Relaxed structures: TiTaC2

In TiTaC2, one Ta atom in 12 (site 1 of 3) was replaced by Nb, W or Pb. All runs used one cell of 48 atoms, in which the atoms and the lattice relaxed.

TiTaC2 (P4mm), relaxed in HSE06:
{"group": "P4mm", "cell": {"a": 3.105, "c": 13.116}, "sites": [["C", "1a", 0, 0, 0.168], ["C", "1a", 0, 0, 0.5015], ["C", "1a", 0, 0, 0.8302], ["C", "1b", 0.5, 0.5, 0.0017], ["C", "1b", 0.5, 0.5, 0.3347], ["C", "1b", 0.5, 0.5, 0.6639], ["Ta", "1a", 0, 0, 0.0036], ["Ta", "1a", 0, 0, 0.3354], ["Ta", "1b", 0.5, 0.5, 0.8278], ["Ti", "1a", 0, 0, 0.6618], ["Ti", "1b", 0.5, 0.5, 0.1685], ["Ti", "1b", 0.5, 0.5, 0.5028]]}

TiTaC2 (P4mm), relaxed in HSE12s:
{"group": "P4mm", "cell": {"a": 3.1, "c": 13.09}, "sites": [["C", "1a", 0, 0, 0.0018], ["C", "1a", 0, 0, 0.3347], ["C", "1a", 0, 0, 0.6638], ["C", "1b", 0.5, 0.5, 0.168], ["C", "1b", 0.5, 0.5, 0.5017], ["C", "1b", 0.5, 0.5, 0.8301], ["Ta", "1a", 0, 0, 0.8279], ["Ta", "1b", 0.5, 0.5, 0.0034], ["Ta", "1b", 0.5, 0.5, 0.3354], ["Ti", "1a", 0, 0, 0.1684], ["Ti", "1a", 0, 0, 0.5029], ["Ti", "1b", 0.5, 0.5, 0.6619]]}

Nb substituting for Ta (site 1 of 3) in TiTaC2 (P4mm), 1 in 12, relaxed in r2SCAN:
{"group": "I4mm", "cell": {"a": 6.233, "c": 26.366}, "sites": [["C", "2a", 0, 0, 0.0844], ["C", "2a", 0, 0, 0.2505], ["C", "2a", 0, 0, 0.4152], ["C", "2a", 0, 0, 0.5841], ["C", "2a", 0, 0, 0.7505], ["C", "2a", 0, 0, 0.9147], ["C", "4b", 0, 0.5, 0.0839], ["C", "4b", 0, 0.5, 0.2505], ["C", "4b", 0, 0.5, 0.4154], ["C", "8c", 0.2487, 0.2487, 0.5008], ["C", "8c", 0.2498, 0.2498, 0.3322], ["C", "8c", 0.2499, 0.2499, 0.6673], ["Nb", "2a", 0, 0, 0.002], ["Ta", "2a", 0, 0, 0.1676], ["Ta", "2a", 0, 0, 0.5021], ["Ta", "2a", 0, 0, 0.6675], ["Ta", "4b", 0, 0.5, 0.002], ["Ta", "4b", 0, 0.5, 0.1677], ["Ta", "8c", 0.2496, 0.2496, 0.9138], ["Ti", "2a", 0, 0, 0.3309], ["Ti", "2a", 0, 0, 0.8309], ["Ti", "4b", 0, 0.5, 0.3308], ["Ti", "8c", 0.2495, 0.2495, 0.0843], ["Ti", "8c", 0.25, 0.25, 0.7514]]}

Nb substituting for Ta (site 1 of 3) in TiTaC2 (P4mm), 1 in 12, relaxed in PBEsol:
{"group": "I4mm", "cell": {"a": 6.195, "c": 26.196}, "sites": [["C", "2a", 0, 0, 0.0843], ["C", "2a", 0, 0, 0.2507], ["C", "2a", 0, 0, 0.4151], ["C", "2a", 0, 0, 0.5841], ["C", "2a", 0, 0, 0.7507], ["C", "2a", 0, 0, 0.9147], ["C", "4b", 0, 0.5, 0.084], ["C", "4b", 0, 0.5, 0.2507], ["C", "4b", 0, 0.5, 0.4152], ["C", "8c", 0.249, 0.249, 0.5008], ["C", "8c", 0.2498, 0.2498, 0.332], ["C", "8c", 0.2499, 0.2499, 0.6673], ["Nb", "2a", 0, 0, 0.0017], ["Ta", "2a", 0, 0, 0.1676], ["Ta", "2a", 0, 0, 0.5019], ["Ta", "2a", 0, 0, 0.6676], ["Ta", "4b", 0, 0.5, 0.0018], ["Ta", "4b", 0, 0.5, 0.1677], ["Ta", "8c", 0.2497, 0.2497, 0.9141], ["Ti", "2a", 0, 0, 0.3311], ["Ti", "2a", 0, 0, 0.8311], ["Ti", "4b", 0, 0.5, 0.3311], ["Ti", "8c", 0.2496, 0.2496, 0.0842], ["Ti", "8c", 0.25, 0.25, 0.7512]]}

Nb substituting for Ta (site 1 of 3) in TiTaC2 (P4mm), 1 in 12, relaxed in HSE06:
{"group": "I4mm", "cell": {"a": 6.21, "c": 26.231}, "sites": [["C", "2a", 0, 0, 0.0842], ["C", "2a", 0, 0, 0.2508], ["C", "2a", 0, 0, 0.4151], ["C", "2a", 0, 0, 0.5841], ["C", "2a", 0, 0, 0.7508], ["C", "2a", 0, 0, 0.9146], ["C", "4b", 0, 0.5, 0.0839], ["C", "4b", 0, 0.5, 0.2508], ["C", "4b", 0, 0.5, 0.4152], ["C", "8c", 0.249, 0.249, 0.5009], ["C", "8c", 0.2498, 0.2498, 0.332], ["C", "8c", 0.2499, 0.2499, 0.6674], ["Nb", "2a", 0, 0, 0.0017], ["Ta", "2a", 0, 0, 0.1675], ["Ta", "2a", 0, 0, 0.5019], ["Ta", "2a", 0, 0, 0.6676], ["Ta", "4b", 0, 0.5, 0.0018], ["Ta", "4b", 0, 0.5, 0.1677], ["Ta", "8c", 0.2495, 0.2495, 0.914], ["Ti", "2a", 0, 0, 0.331], ["Ti", "2a", 0, 0, 0.831], ["Ti", "4b", 0, 0.5, 0.3309], ["Ti", "8c", 0.2495, 0.2495, 0.0841], ["Ti", "8c", 0.25, 0.25, 0.7514]]}

Nb substituting for Ta (site 1 of 3) in TiTaC2 (P4mm), 1 in 12, relaxed in HSE12s:
{"group": "I4mm", "cell": {"a": 6.201, "c": 26.18}, "sites": [["C", "2a", 0, 0, 0.0842], ["C", "2a", 0, 0, 0.2508], ["C", "2a", 0, 0, 0.415], ["C", "2a", 0, 0, 0.584], ["C", "2a", 0, 0, 0.7508], ["C", "2a", 0, 0, 0.9146], ["C", "4b", 0, 0.5, 0.0839], ["C", "4b", 0, 0.5, 0.2508], ["C", "4b", 0, 0.5, 0.4152], ["C", "8c", 0.2491, 0.2491, 0.5009], ["C", "8c", 0.2498, 0.2498, 0.3319], ["C", "8c", 0.2499, 0.2499, 0.6674], ["Nb", "2a", 0, 0, 0.0016], ["Ta", "2a", 0, 0, 0.1676], ["Ta", "2a", 0, 0, 0.5018], ["Ta", "2a", 0, 0, 0.6676], ["Ta", "4b", 0, 0.5, 0.0017], ["Ta", "4b", 0, 0.5, 0.1677], ["Ta", "8c", 0.2495, 0.2495, 0.9141], ["Ti", "2a", 0, 0, 0.331], ["Ti", "2a", 0, 0, 0.831], ["Ti", "4b", 0, 0.5, 0.3309], ["Ti", "8c", 0.2495, 0.2495, 0.0841], ["Ti", "8c", 0.25, 0.25, 0.2514]]}

W substituting for Ta (site 1 of 3) in TiTaC2 (P4mm), 1 in 12, relaxed in r2SCAN:
{"group": "I4mm", "cell": {"a": 6.226, "c": 26.314}, "sites": [["C", "2a", 0, 0, 0.0833], ["C", "2a", 0, 0, 0.2503], ["C", "2a", 0, 0, 0.4153], ["C", "2a", 0, 0, 0.584], ["C", "2a", 0, 0, 0.7507], ["C", "2a", 0, 0, 0.9157], ["C", "4b", 0, 0.5, 0.0836], ["C", "4b", 0, 0.5, 0.2505], ["C", "4b", 0, 0.5, 0.4157], ["C", "8c", 0.2497, 0.2497, 0.0009], ["C", "8c", 0.2497, 0.2497, 0.6672], ["C", "8c", 0.2497, 0.2497, 0.3323], ["Ta", "2a", 0, 0, 0.1667], ["Ta", "2a", 0, 0, 0.5021], ["Ta", "2a", 0, 0, 0.6675], ["Ta", "4b", 0, 0.5, 0.0018], ["Ta", "4b", 0, 0.5, 0.1677], ["Ta", "8c", 0.249, 0.249, 0.9142], ["Ti", "2a", 0, 0, 0.331], ["Ti", "2a", 0, 0, 0.831], ["Ti", "4b", 0, 0.5, 0.3311], ["Ti", "8c", 0.2492, 0.2492, 0.0838], ["Ti", "8c", 0.2498, 0.2498, 0.2514], ["W", "2a", 0, 0, 0.0029]]}

W substituting for Ta (site 1 of 3) in TiTaC2 (P4mm), 1 in 12, relaxed in PBEsol:
{"group": "I4mm", "cell": {"a": 6.187, "c": 26.152}, "sites": [["C", "2a", 0, 0, 0.0832], ["C", "2a", 0, 0, 0.2504], ["C", "2a", 0, 0, 0.4152], ["C", "2a", 0, 0, 0.584], ["C", "2a", 0, 0, 0.7509], ["C", "2a", 0, 0, 0.9157], ["C", "4b", 0, 0.5, 0.0837], ["C", "4b", 0, 0.5, 0.2506], ["C", "4b", 0, 0.5, 0.4156], ["C", "8c", 0.2492, 0.2492, 0.0009], ["C", "8c", 0.2498, 0.2498, 0.3322], ["C", "8c", 0.2498, 0.2498, 0.6672], ["Ta", "2a", 0, 0, 0.1668], ["Ta", "2a", 0, 0, 0.5018], ["Ta", "2a", 0, 0, 0.6675], ["Ta", "4b", 0, 0.5, 0.0016], ["Ta", "4b", 0, 0.5, 0.1676], ["Ta", "8c", 0.2492, 0.2492, 0.9143], ["Ti", "2a", 0, 0, 0.3311], ["Ti", "2a", 0, 0, 0.8313], ["Ti", "4b", 0, 0.5, 0.3312], ["Ti", "8c", 0.2494, 0.2494, 0.0839], ["Ti", "8c", 0.2498, 0.2498, 0.2512], ["W", "2a", 0, 0, 0.0025]]}

W substituting for Ta (site 1 of 3) in TiTaC2 (P4mm), 1 in 12, relaxed in HSE06:
{"group": "I4mm", "cell": {"a": 6.202, "c": 26.188}, "sites": [["C", "2a", 0, 0, 0.0833], ["C", "2a", 0, 0, 0.2505], ["C", "2a", 0, 0, 0.4151], ["C", "2a", 0, 0, 0.584], ["C", "2a", 0, 0, 0.751], ["C", "2a", 0, 0, 0.9154], ["C", "4b", 0, 0.5, 0.0836], ["C", "4b", 0, 0.5, 0.2507], ["C", "4b", 0, 0.5, 0.4155], ["C", "8c", 0.2496, 0.2496, 0.3321], ["C", "8c", 0.2497, 0.2497, 0.6672], ["C", "8c", 0.25, 0.25, 0.501], ["Ta", "2a", 0, 0, 0.1666], ["Ta", "2a", 0, 0, 0.502], ["Ta", "2a", 0, 0, 0.6675], ["Ta", "4b", 0, 0.5, 0.0016], ["Ta", "4b", 0, 0.5, 0.1678], ["Ta", "8c", 0.2487, 0.2487, 0.9143], ["Ti", "2a", 0, 0, 0.3309], ["Ti", "2a", 0, 0, 0.8312], ["Ti", "4b", 0, 0.5, 0.3311], ["Ti", "8c", 0.2488, 0.2488, 0.0838], ["Ti", "8c", 0.2498, 0.2498, 0.2514], ["W", "2a", 0, 0, 0.0024]]}

W substituting for Ta (site 1 of 3) in TiTaC2 (P4mm), 1 in 12, relaxed in HSE12s:
{"group": "I4mm", "cell": {"a": 6.192, "c": 26.144}, "sites": [["C", "2a", 0, 0, 0.0833], ["C", "2a", 0, 0, 0.2506], ["C", "2a", 0, 0, 0.415], ["C", "2a", 0, 0, 0.584], ["C", "2a", 0, 0, 0.751], ["C", "2a", 0, 0, 0.9153], ["C", "4b", 0, 0.5, 0.0837], ["C", "4b", 0, 0.5, 0.2508], ["C", "4b", 0, 0.5, 0.4155], ["C", "8c", 0.2496, 0.2496, 0.332], ["C", "8c", 0.2497, 0.2497, 0.6672], ["C", "8c", 0.25, 0.25, 0.0011], ["Ta", "2a", 0, 0, 0.1666], ["Ta", "2a", 0, 0, 0.502], ["Ta", "2a", 0, 0, 0.6676], ["Ta", "4b", 0, 0.5, 0.0016], ["Ta", "4b", 0, 0.5, 0.1677], ["Ta", "8c", 0.2487, 0.2487, 0.9143], ["Ti", "2a", 0, 0, 0.3309], ["Ti", "2a", 0, 0, 0.8311], ["Ti", "4b", 0, 0.5, 0.3311], ["Ti", "8c", 0.2488, 0.2488, 0.0838], ["Ti", "8c", 0.2498, 0.2498, 0.2514], ["W", "2a", 0, 0, 0.0023]]}

Pb substituting for Ta (site 1 of 3) in TiTaC2 (P4mm), 1 in 12, relaxed in r2SCAN:
{"group": "I4mm", "cell": {"a": 6.27, "c": 26.501}, "sites": [["C", "2a", 0, 0, 0.0886], ["C", "2a", 0, 0, 0.2508], ["C", "2a", 0, 0, 0.415], ["C", "2a", 0, 0, 0.5844], ["C", "2a", 0, 0, 0.7505], ["C", "2a", 0, 0, 0.9131], ["C", "4b", 0, 0.5, 0.0842], ["C", "4b", 0, 0.5, 0.2505], ["C", "4b", 0, 0.5, 0.4143], ["C", "8c", 0.2406, 0.2406, 0.5], ["C", "8c", 0.2497, 0.2497, 0.8316], ["C", "8c", 0.2498, 0.2498, 0.6678], ["Pb", "2a", 0, 0, 0.0038], ["Ta", "2a", 0, 0, 0.1701], ["Ta", "2a", 0, 0, 0.5028], ["Ta", "2a", 0, 0, 0.6685], ["Ta", "4b", 0, 0.5, 0.0018], ["Ta", "4b", 0, 0.5, 0.1678], ["Ta", "8c", 0.2483, 0.2483, 0.4119], ["Ti", "2a", 0, 0, 0.3308], ["Ti", "2a", 0, 0, 0.8292], ["Ti", "4b", 0, 0.5, 0.3303], ["Ti", "8c", 0.2483, 0.2483, 0.586], ["Ti", "8c", 0.25, 0.25, 0.7513]]}

Pb substituting for Ta (site 1 of 3) in TiTaC2 (P4mm), 1 in 12, relaxed in PBEsol:
{"group": "I4mm", "cell": {"a": 6.232, "c": 26.328}, "sites": [["C", "2a", 0, 0, 0.0887], ["C", "2a", 0, 0, 0.2511], ["C", "2a", 0, 0, 0.415], ["C", "2a", 0, 0, 0.5843], ["C", "2a", 0, 0, 0.7506], ["C", "2a", 0, 0, 0.9129], ["C", "4b", 0, 0.5, 0.0842], ["C", "4b", 0, 0.5, 0.2506], ["C", "4b", 0, 0.5, 0.4143], ["C", "8c", 0.2409, 0.2409, 0.5], ["C", "8c", 0.2497, 0.2497, 0.8315], ["C", "8c", 0.2498, 0.2498, 0.6678], ["Pb", "2a", 0, 0, 0.004], ["Ta", "2a", 0, 0, 0.17], ["Ta", "2a", 0, 0, 0.5023], ["Ta", "2a", 0, 0, 0.6683], ["Ta", "4b", 0, 0.5, 0.0014], ["Ta", "4b", 0, 0.5, 0.1678], ["Ta", "8c", 0.2485, 0.2485, 0.4123], ["Ti", "2a", 0, 0, 0.3312], ["Ti", "2a", 0, 0, 0.8294], ["Ti", "4b", 0, 0.5, 0.3306], ["Ti", "8c", 0.248, 0.248, 0.5859], ["Ti", "8c", 0.2499, 0.2499, 0.7512]]}

Pb substituting for Ta (site 1 of 3) in TiTaC2 (P4mm), 1 in 12, relaxed in HSE06:
{"group": "I4mm", "cell": {"a": 6.244, "c": 26.37}, "sites": [["C", "2a", 0, 0, 0.0883], ["C", "2a", 0, 0, 0.2511], ["C", "2a", 0, 0, 0.415], ["C", "2a", 0, 0, 0.5842], ["C", "2a", 0, 0, 0.7507], ["C", "2a", 0, 0, 0.9132], ["C", "4b", 0, 0.5, 0.0844], ["C", "4b", 0, 0.5, 0.2508], ["C", "4b", 0, 0.5, 0.4139], ["C", "8c", 0.2415, 0.2415, 0.5002], ["C", "8c", 0.2496, 0.2496, 0.8314], ["C", "8c", 0.2498, 0.2498, 0.6678], ["Pb", "2a", 0, 0, 0.0037], ["Ta", "2a", 0, 0, 0.1704], ["Ta", "2a", 0, 0, 0.5022], ["Ta", "2a", 0, 0, 0.6687], ["Ta", "4b", 0, 0.5, 0.0017], ["Ta", "4b", 0, 0.5, 0.1675], ["Ta", "8c", 0.2484, 0.2484, 0.4122], ["Ti", "2a", 0, 0, 0.331], ["Ti", "2a", 0, 0, 0.8292], ["Ti", "4b", 0, 0.5, 0.3304], ["Ti", "8c", 0.2485, 0.2485, 0.5857], ["Ti", "8c", 0.2499, 0.2499, 0.2514]]}

Pb substituting for Ta (site 1 of 3) in TiTaC2 (P4mm), 1 in 12, relaxed in HSE12s:
{"group": "I4mm", "cell": {"a": 6.233, "c": 26.326}, "sites": [["C", "2a", 0, 0, 0.0882], ["C", "2a", 0, 0, 0.2512], ["C", "2a", 0, 0, 0.4149], ["C", "2a", 0, 0, 0.5842], ["C", "2a", 0, 0, 0.7507], ["C", "2a", 0, 0, 0.9132], ["C", "4b", 0, 0.5, 0.0844], ["C", "4b", 0, 0.5, 0.2509], ["C", "4b", 0, 0.5, 0.4139], ["C", "8c", 0.2418, 0.2418, 0.5003], ["C", "8c", 0.2496, 0.2496, 0.8314], ["C", "8c", 0.2498, 0.2498, 0.6678], ["Pb", "2a", 0, 0, 0.0036], ["Ta", "2a", 0, 0, 0.1703], ["Ta", "2a", 0, 0, 0.5022], ["Ta", "2a", 0, 0, 0.6687], ["Ta", "4b", 0, 0.5, 0.0017], ["Ta", "4b", 0, 0.5, 0.1676], ["Ta", "8c", 0.2484, 0.2484, 0.4122], ["Ti", "2a", 0, 0, 0.3309], ["Ti", "2a", 0, 0, 0.8293], ["Ti", "4b", 0, 0.5, 0.3304], ["Ti", "8c", 0.2486, 0.2486, 0.5857], ["Ti", "8c", 0.2499, 0.2499, 0.2515]]}
